Relaxed structures: NiAgCu2

One point defect at a time was put into NiAgCu2: Cu vacancy; Ni-on-Cu antisite. The perfect cell has 32 atoms. Its lattice was held, and the atoms relaxed.

NiAgCu2 (P4/mmm), relaxed in r2SCAN:
{"group": "P4/mmm", "cell": {"a": 2.756, "c": 6.644}, "sites": [["Ag", "1b", 0, 0, 0.5], ["Cu", "2h", 0.5, 0.5, 0.2188], ["Ni", "1a", 0, 0, 0]]}

NiAgCu2 (P4/mmm), relaxed in PBEsol:
{"group": "P4/mmm", "cell": {"a": 2.722, "c": 6.698}, "sites": [["Ag", "1b", 0, 0, 0.5], ["Cu", "2h", 0.5, 0.5, 0.2214], ["Ni", "1a", 0, 0, 0]]}

A neutral Cu vacancy in NiAgCu2 (P4/mmm), 32-atom cell, relaxed in r2SCAN:
{"group": "I4mm", "cell": {"a": 7.795, "c": 13.288}, "sites": [["Ag", "8d", 0, 0.248, 0.245], ["Ag", "8d", 0, 0.2529, 0.7511], ["Cu", "2a", 0, 0, 0.3854], ["Cu", "2a", 0, 0, 0.6129], ["Cu", "2a", 0, 0, 0.8874], ["Cu", "4b", 0, 0.5, 0.1054], ["Cu", "4b", 0, 0.5, 0.3958], ["Cu", "8c", 0.2457, 0.2457, 0.6092], ["Cu", "8c", 0.2488, 0.2488, 0.8911], ["Ni", "8d", 0, 0.2375, 0.0048], ["Ni", "8d", 0, 0.2442, 0.4989]]}

A neutral Cu vacancy in NiAgCu2 (P4/mmm), 32-atom cell, relaxed in PBEsol:
{"group": "I4mm", "cell": {"a": 7.698, "c": 13.397}, "sites": [["Ag", "8d", 0, 0.248, 0.2452], ["Ag", "8d", 0, 0.2527, 0.7511], ["Cu", "2a", 0, 0, 0.3846], ["Cu", "2a", 0, 0, 0.6139], ["Cu", "2a", 0, 0, 0.8867], ["Cu", "4b", 0, 0.5, 0.1072], ["Cu", "4b", 0, 0.5, 0.394], ["Cu", "8c", 0.2459, 0.2459, 0.6106], ["Cu", "8c", 0.2491, 0.2491, 0.8897], ["Ni", "8d", 0, 0.2384, 0.0045], ["Ni", "8d", 0, 0.2448, 0.4992]]}

A neutral Ni-on-Cu antisite in NiAgCu2 (P4/mmm), 32-atom cell, relaxed in r2SCAN:
{"group": "I4mm", "cell": {"a": 7.795, "c": 13.288}, "sites": [["Ag", "8d", 0, 0.2493, 0.2496], ["Ag", "8d", 0, 0.2503, 0.7499], ["Cu", "2a", 0, 0, 0.3907], ["Cu", "2a", 0, 0, 0.6098], ["Cu", "2a", 0, 0, 0.8907], ["Cu", "4b", 0, 0.5, 0.109], ["Cu", "4b", 0, 0.5, 0.391], ["Cu", "8c", 0.2488, 0.2488, 0.1097], ["Cu", "8c", 0.2498, 0.2498, 0.3905], ["Ni", "2a", 0, 0, 0.1066], ["Ni", "8d", 0, 0.2488, 0.0005], ["Ni", "8d", 0, 0.2496, 0.5003]]}

A neutral Ni-on-Cu antisite in NiAgCu2 (P4/mmm), 32-atom cell, relaxed in PBEsol:
{"group": "I4mm", "cell": {"a": 7.698, "c": 13.397}, "sites": [["Ag", "8d", 0, 0.2493, 0.2497], ["Ag", "8d", 0, 0.2502, 0.7499], ["Cu", "2a", 0, 0, 0.3895], ["Cu", "2a", 0, 0, 0.6109], ["Cu", "2a", 0, 0, 0.8894], ["Cu", "4b", 0, 0.5, 0.1105], ["Cu", "4b", 0, 0.5, 0.3896], ["Cu", "8c", 0.2488, 0.2488, 0.1109], ["Cu", "8c", 0.2498, 0.2498, 0.3893], ["Ni", "2a", 0, 0, 0.108], ["Ni", "8d", 0, 0.249, 0.0004], ["Ni", "8d", 0, 0.2498, 0.5003]]}
